Relaxed structures: LiSnBr3

Shear strain was applied to LiSnBr3 between [100] and [010]. The strain is the decrease of the right angle between them, in hundredths of a radian. Indices refer to the conventional cell of the ordered crystal (P21/m). Only the atoms relaxed in the strained cells.

LiSnBr3 (P21/m), relaxed in r2SCAN+D3(BJ)-ATM:
{"group": "P2_1/m", "cell": {"a": 7.052, "b": 4.329, "c": 10.131, "beta": 90.36}, "sites": [["Br", "2e", 0.0429, 0.25, 0.3471], ["Br", "2e", 0.2548, 0.75, 0.9798], ["Br", "2e", 0.4627, 0.25, 0.6598], ["Li", "2e", 0.1193, 0.25, 0.5955], ["Sn", "2e", 0.3964, 0.25, 0.1701]]}

LiSnBr3 (P21/m), +1.12% shear strain between [100] and [010], relaxed in r2SCAN:
{"group": "P-1", "cell": {"a": 4.346, "b": 7.248, "c": 10.208, "alpha": 89.32, "beta": 90.0, "gamma": 89.36}, "sites": [["Br", "2i", 0.2505, 0.5516, 0.6643], ["Br", "2i", 0.2514, 0.9476, 0.3489], ["Br", "2i", 0.257, 0.2652, 0.0193], ["Li", "2i", 0.2517, 0.89, 0.5987], ["Sn", "2i", 0.2516, 0.5963, 0.1718]]}

LiSnBr3 (P21/m), +1.12% shear strain between [100] and [010], relaxed in PBEsol:
{"group": "P-1", "cell": {"a": 4.303, "b": 7.214, "c": 10.002, "alpha": 89.96, "beta": 90.0, "gamma": 89.36}, "sites": [["Br", "2i", 0.2499, 0.5485, 0.3401], ["Br", "2i", 0.2512, 0.9478, 0.6537], ["Br", "2i", 0.2558, 0.2623, 0.9854], ["Li", "2i", 0.2518, 0.8861, 0.4007], ["Sn", "2i", 0.2495, 0.5978, 0.8271]]}

LiSnBr3 (P21/m), +2.25% shear strain between [100] and [010], relaxed in r2SCAN:
{"group": "P-1", "cell": {"a": 4.346, "b": 7.249, "c": 10.208, "alpha": 89.32, "beta": 89.99, "gamma": 88.71}, "sites": [["Br", "2i", 0.251, 0.5516, 0.6643], ["Br", "2i", 0.2528, 0.9478, 0.3488], ["Br", "2i", 0.264, 0.2653, 0.0194], ["Li", "2i", 0.2534, 0.8899, 0.5986], ["Sn", "2i", 0.2532, 0.5965, 0.1718]]}

LiSnBr3 (P21/m), +2.25% shear strain between [100] and [010], relaxed in PBEsol:
{"group": "P-1", "cell": {"a": 4.303, "b": 7.214, "c": 10.002, "alpha": 89.96, "beta": 90.0, "gamma": 88.71}, "sites": [["Br", "2i", 0.2498, 0.5486, 0.3401], ["Br", "2i", 0.2523, 0.9479, 0.6537], ["Br", "2i", 0.2616, 0.2624, 0.9854], ["Li", "2i", 0.2537, 0.886, 0.4008], ["Sn", "2i", 0.2491, 0.5979, 0.8271]]}

LiSnBr3 (P21/m), +3.38% shear strain between [100] and [010], relaxed in r2SCAN:
{"group": "P-1", "cell": {"a": 4.346, "b": 7.249, "c": 10.208, "alpha": 89.32, "beta": 89.99, "gamma": 88.06}, "sites": [["Br", "2i", 0.2515, 0.5516, 0.6643], ["Br", "2i", 0.2542, 0.948, 0.3488], ["Br", "2i", 0.271, 0.2653, 0.0196], ["Li", "2i", 0.2551, 0.8898, 0.5986], ["Sn", "2i", 0.255, 0.5967, 0.1718]]}

LiSnBr3 (P21/m), +3.38% shear strain between [100] and [010], relaxed in PBEsol:
{"group": "P-1", "cell": {"a": 4.303, "b": 7.215, "c": 10.002, "alpha": 89.96, "beta": 90.0, "gamma": 88.06}, "sites": [["Br", "2i", 0.2499, 0.5486, 0.34], ["Br", "2i", 0.2535, 0.948, 0.6537], ["Br", "2i", 0.2676, 0.2624, 0.9852], ["Li", "2i", 0.2555, 0.8859, 0.4008], ["Sn", "2i", 0.2486, 0.5981, 0.8271]]}

LiSnBr3 (P21/m), +3.38% shear strain between [100] and [010], relaxed in r2SCAN+D3(BJ)-ATM:
{"group": "P-1", "cell": {"a": 4.329, "b": 7.051, "c": 10.133, "alpha": 89.53, "beta": 89.99, "gamma": 88.06}, "sites": [["Br", "2i", 0.2514, 0.537, 0.66], ["Br", "2i", 0.2528, 0.9579, 0.3472], ["Br", "2i", 0.27, 0.2553, 0.0212], ["Li", "2i", 0.2559, 0.8804, 0.5953], ["Sn", "2i", 0.2533, 0.6047, 0.17]]}
